Relaxed structures: Cd7SnS2Se6

One point defect at a time was put into Cd7SnS2Se6: Se vacancy (site 6 of 6); Cd vacancy (site 6 of 7). The perfect cell has 32 atoms. Its lattice was held, and the atoms relaxed.

Cd7SnS2Se6 (Cm), relaxed in r2SCAN:
{"group": "Cm", "cell": {"a": 26.263, "b": 4.007, "c": 6.943, "beta": 95.04}, "sites": [["Cd", "2a", 0.1277, 0, 0.3726], ["Cd", "2a", 0.2508, 0.5, 0.2374], ["Cd", "2a", 0.2527, 0, 0.7619], ["Cd", "2a", 0.372, 0, 0.1195], ["Cd", "2a", 0.3729, 0.5, 0.6296], ["Cd", "2a", 0.4967, 0, 0.4976], ["Cd", "2a", 0.499, 0.5, 0.0023], ["S", "2a", 0.1921, 0, 0.065], ["S", "2a", 0.3111, 0.5, 0.9384], ["Se", "2a", 0.0591, 0, 0.6867], ["Se", "2a", 0.0634, 0.5, 0.1997], ["Se", "2a", 0.1908, 0.5, 0.5531], ["Se", "2a", 0.3127, 0, 0.438], ["Se", "2a", 0.4349, 0, 0.8137], ["Se", "2a", 0.4368, 0.5, 0.3059], ["Sn", "2a", 0.127, 0.5, 0.8787]]}

Cd7SnS2Se6 (started in Cm), relaxed in PBEsol (doubtful: it relaxed to a cell whose proportions differ from the given one's by over 8%):
32
Lattice="-0.6024 -3.9678 6.839 0.6024 -3.9677 -6.839 12.9823 1.9839 0.0028" pbc="T T T"
Cd 13.558 -1.984 -6.819
Se 11.755 -1.984 -4.736
Cd 3.697 -3.968 -4.289
Se 8.442 -3.966 -3.849
Cd 13.19 -3.968 -3.435
Se 5.219 -1.985 -3.041
Cd 9.908 -1.984 -2.53
Se 1.743 -3.968 -2.143
Cd 6.713 -3.968 -1.625
Cd 6.713 0 -1.625
Se 11.416 -3.968 -1.269
Se 11.416 -0.001 -1.269
Sn 3.374 -5.952 -0.83
Sn 3.374 -1.984 -0.83
S 8.116 -5.951 -0.425
S 8.116 -1.983 -0.425
Cd 12.955 -1.984 0.02
S 4.929 -3.968 0.441
S 4.929 0 0.441
Cd 9.583 -3.968 0.815
Cd 9.583 0 0.815
Se 1.531 -5.95 1.362
Se 1.532 -1.982 1.362
Cd 6.378 -5.951 1.622
Cd 6.378 -1.984 1.622
Se 11.153 -1.985 2.103
Cd 3.094 -3.968 2.55
Se 7.84 -3.966 2.99
Cd 12.587 -3.968 3.404
Se 4.616 -1.985 3.798
Cd 9.305 -1.984 4.309
Se 1.14 -3.968 4.696

A neutral Se vacancy (site 6 of 6) in Cd7SnS2Se6 (Cm), 32-atom cell, relaxed in r2SCAN:
31
Lattice="-0.6104 -4.007 6.9158 0.6104 -4.007 -6.9158 13.1317 2.0035 0.0008" pbc="T T T"
Se 11.881 -2.009 -4.791
Cd 3.758 -3.983 -4.327
Se 8.647 -4.007 -3.815
Se 5.295 -2.011 -3.099
Cd 9.968 -1.912 -2.606
Se 1.677 -4.037 -2.146
Cd 6.787 -4.014 -1.653
Cd 6.749 0.009 -1.646
Se 11.536 -0.003 -1.306
Sn 3.386 -5.996 -0.858
Sn 3.445 -2.022 -0.86
S 8.29 -5.98 -0.422
S 8.278 -2.025 -0.443
Cd 0.063 -3.922 0.092
Cd 0.068 -0.084 0.093
S 4.98 -3.977 0.417
S 5.055 -0.017 0.463
Cd 9.683 -0.006 0.821
Cd 9.614 -4.006 0.879
Se 1.486 -6.009 1.377
Se 1.604 -2.005 1.403
Cd 6.437 -6.031 1.616
Cd 6.429 -1.986 1.637
Se 11.253 -2.035 2.084
Cd 3.153 -4.026 2.604
Se 7.841 -4.007 2.993
Cd 12.743 -4.004 3.441
Cd 12.779 -0.007 3.364
Se 4.674 -1.986 3.855
Cd 9.368 -2.093 4.304
Se 1.024 -3.961 4.743

A neutral Se vacancy (site 6 of 6) in Cd7SnS2Se6 (Cm), 32-atom cell, relaxed in PBEsol (doubtful: it relaxed to a cell whose proportions differ from the given one's by over 8%):
31
Lattice="-0.6024 -3.9678 6.839 0.6024 -3.9677 -6.839 12.9823 1.9839 0.0028" pbc="T T T"
Se 11.74 -1.982 -4.74
Cd 3.711 -3.946 -4.27
Se 8.533 -3.965 -3.779
Se 5.239 -1.996 -3.063
Cd 9.858 -1.895 -2.575
Se 1.659 -3.997 -2.135
Cd 6.706 -3.975 -1.626
Cd 6.674 0.009 -1.622
Se 11.415 0 -1.282
Sn 3.391 -1.995 -0.856
Sn 3.36 -5.941 -0.839
S 8.197 -5.921 -0.425
S 8.185 -2.005 -0.44
Cd 0.063 -3.885 0.087
Cd 0.072 -0.084 0.09
S 4.925 -3.947 0.423
S 4.981 -0.014 0.454
Cd 9.567 -0.003 0.812
Cd 9.506 -3.966 0.865
Se 1.469 -5.95 1.359
Se 1.588 -1.988 1.399
Cd 6.369 -5.973 1.593
Cd 6.361 -1.964 1.614
Se 11.125 -2.01 2.072
Cd 3.127 -3.989 2.574
Se 7.745 -3.968 2.963
Cd 12.617 -0.007 3.339
Cd 12.594 -3.965 3.405
Se 4.627 -1.968 3.813
Cd 9.261 -2.069 4.258
Se 1.035 -3.932 4.687

A neutral Cd vacancy (site 6 of 7) in Cd7SnS2Se6 (Cm), 32-atom cell, relaxed in r2SCAN:
31
Lattice="-0.6104 -4.007 6.9158 0.6104 -4.007 -6.9158 13.1317 2.0035 0.0008" pbc="T T T"
Se 11.952 -2.002 -4.806
Cd 3.797 -4.002 -4.314
Se 8.543 -4.012 -3.867
Se 5.208 -1.97 -2.995
Cd 9.932 -2.037 -2.514
Se 1.868 -4.007 -2.11
Cd 6.833 0.002 -1.655
Se 11.558 -0.004 -1.381
Se 11.583 -4.008 -1.311
Sn 3.459 -5.977 -0.846
Sn 3.466 -2.042 -0.849
S 8.263 -6.099 -0.365
S 8.265 -1.901 -0.369
Cd 13.079 -1.984 0.004
Cd 13.092 1.986 0.01
S 4.899 0.002 0.424
S 4.811 -3.994 0.459
Cd 9.592 -4.004 0.705
Cd 9.593 0.006 0.878
Se 1.616 -6.024 1.324
Se 1.598 -1.987 1.299
Cd 6.508 -6.025 1.639
Cd 6.504 -1.997 1.629
Se 11.326 -2.024 2.085
Cd 3.218 -4.014 2.603
Se 7.903 -4.008 2.974
Cd 12.692 -3.996 3.407
Cd 12.694 -0.023 3.389
Se 4.581 -2.035 3.906
Cd 9.317 -1.973 4.407
Se 1.221 -3.992 4.813

A neutral Cd vacancy (site 6 of 7) in Cd7SnS2Se6 (Cm), 32-atom cell, relaxed in PBEsol (doubtful: it relaxed to a cell whose proportions differ from the given one's by over 8%):
31
Lattice="-0.6024 -3.9678 6.839 0.6024 -3.9677 -6.839 12.9823 1.9839 0.0028" pbc="T T T"
Se 11.806 -1.983 -4.76
Cd 3.754 -3.962 -4.265
Se 8.423 -3.971 -3.794
Se 5.177 -1.958 -2.963
Cd 9.825 -2.014 -2.488
Se 1.83 -3.967 -2.104
Cd 6.757 0.004 -1.631
Se 11.409 -0.006 -1.369
Se 11.458 -3.97 -1.29
Sn 3.414 -5.922 -0.835
Sn 3.423 -2.016 -0.842
S 8.169 -6.04 -0.356
S 8.173 -1.88 -0.355
Cd 12.942 -1.964 0.003
Cd 12.949 1.964 0.01
S 4.845 0 0.422
S 4.771 -3.956 0.457
Cd 9.485 -3.964 0.701
Cd 9.47 0.008 0.888
Se 1.595 -5.957 1.324
Se 1.576 -1.97 1.289
Cd 6.429 -5.958 1.609
Cd 6.423 -1.982 1.604
Se 11.191 -2.002 2.058
Cd 3.196 -3.981 2.575
Se 7.81 -3.968 2.939
Cd 12.545 -3.957 3.375
Cd 12.548 -0.02 3.356
Se 4.547 -2.015 3.856
Cd 9.224 -1.957 4.351
Se 1.199 -3.956 4.749
